Relaxed structures: Fe6Co

Hydrostatic pressure was applied to Fe6Co. The atoms and the lattice relaxed at each pressure.

Fe6Co (R-3m), spin-polarized, relaxed in rVV10 (our DFT code):
{"group": "R-3m", "cell": {"a": 4.032, "c": 17.307}, "sites": [["Co", "3a", 0, 0, 0], ["Fe", "6c", 0, 0, 0.1424], ["Fe", "6c", 0, 0, 0.2859], ["Fe", "6c", 0, 0, 0.429]]}

Fe6Co (R-3m), spin-polarized, relaxed in r2SCAN (our DFT code):
{"group": "R-3m", "cell": {"a": 4.028, "c": 17.279}, "sites": [["Co", "3a", 0, 0, 0], ["Fe", "6c", 0, 0, 0.1415], ["Fe", "6c", 0, 0, 0.2868], ["Fe", "6c", 0, 0, 0.4299]]}

Fe6Co (R-3m), at 1.5 GPa, spin-polarized, relaxed in PBEsol (VASP):
{"group": "R-3m", "cell": {"a": 3.946, "c": 16.93}, "sites": [["Co", "3a", 0, 0, 0], ["Fe", "6c", 0, 0, 0.1425], ["Fe", "6c", 0, 0, 0.2859], ["Fe", "6c", 0, 0, 0.4289]]}

Fe6Co (R-3m), at 1.5 GPa, spin-polarized, relaxed in rVV10 (our DFT code):
{"group": "R-3m", "cell": {"a": 4.022, "c": 17.26}, "sites": [["Co", "3a", 0, 0, 0], ["Fe", "6c", 0, 0, 0.1424], ["Fe", "6c", 0, 0, 0.2859], ["Fe", "6c", 0, 0, 0.429]]}

Fe6Co (R-3m), at 1.5 GPa, spin-polarized, relaxed in r2SCAN (our DFT code):
{"group": "R-3m", "cell": {"a": 4.017, "c": 17.238}, "sites": [["Co", "3a", 0, 0, 0], ["Fe", "6c", 0, 0, 0.1415], ["Fe", "6c", 0, 0, 0.2868], ["Fe", "6c", 0, 0, 0.4299]]}

Fe6Co (R-3m), at 3 GPa, spin-polarized, relaxed in PBEsol (VASP):
{"group": "R-3m", "cell": {"a": 3.937, "c": 16.89}, "sites": [["Co", "3a", 0, 0, 0], ["Fe", "6c", 0, 0, 0.1425], ["Fe", "6c", 0, 0, 0.2859], ["Fe", "6c", 0, 0, 0.4289]]}

Fe6Co (R-3m), at 3 GPa, spin-polarized, relaxed in rVV10 (our DFT code):
{"group": "R-3m", "cell": {"a": 4.011, "c": 17.215}, "sites": [["Co", "3a", 0, 0, 0], ["Fe", "6c", 0, 0, 0.1425], ["Fe", "6c", 0, 0, 0.2859], ["Fe", "6c", 0, 0, 0.4289]]}

Fe6Co (R-3m), at 3 GPa, spin-polarized, relaxed in r2SCAN (our DFT code):
{"group": "R-3m", "cell": {"a": 4.006, "c": 17.198}, "sites": [["Co", "3a", 0, 0, 0], ["Fe", "6c", 0, 0, 0.1415], ["Fe", "6c", 0, 0, 0.2867], ["Fe", "6c", 0, 0, 0.4298]]}

Fe6Co (R-3m), at 4.5 GPa, spin-polarized, relaxed in PBEsol (VASP):
{"group": "R-3m", "cell": {"a": 3.929, "c": 16.851}, "sites": [["Co", "3a", 0, 0, 0], ["Fe", "6c", 0, 0, 0.1426], ["Fe", "6c", 0, 0, 0.2858], ["Fe", "6c", 0, 0, 0.4288]]}

Fe6Co (R-3m), at 4.5 GPa, spin-polarized, relaxed in rVV10 (our DFT code):
{"group": "R-3m", "cell": {"a": 4.002, "c": 17.171}, "sites": [["Co", "3a", 0, 0, 0], ["Fe", "6c", 0, 0, 0.1425], ["Fe", "6c", 0, 0, 0.2859], ["Fe", "6c", 0, 0, 0.4289]]}

Fe6Co (R-3m), at 4.5 GPa, spin-polarized, relaxed in r2SCAN (our DFT code):
{"group": "R-3m", "cell": {"a": 3.996, "c": 17.159}, "sites": [["Co", "3a", 0, 0, 0], ["Fe", "6c", 0, 0, 0.1415], ["Fe", "6c", 0, 0, 0.2867], ["Fe", "6c", 0, 0, 0.4298]]}
